Relaxed structures: Sn

In pure Sn, every Sn atom was replaced by Ge or In. Each began in the structure of Sn, and the atoms and the lattice relaxed within its symmetry.

Ge (I4/mmm), unstable to distortion according to a learned potential, relaxed in PBEsol (VASP):
{"group": "I4/mmm", "cell": {"a": 3.565, "c": 2.905}, "sites": [["Ge", "2a", 0, 0, 0]]}

Ge (I4/mmm), unstable to distortion according to a learned potential, relaxed in r2SCAN (GPAW):
{"group": "I4/mmm", "cell": {"a": 3.597, "c": 2.898}, "sites": [["Ge", "2a", 0, 0, 0]]}

In (I4/mmm), relaxed in PBE (GPAW):
{"group": "I4/mmm", "cell": {"a": 3.727, "c": 3.939}, "sites": [["In", "2a", 0, 0, 0]]}
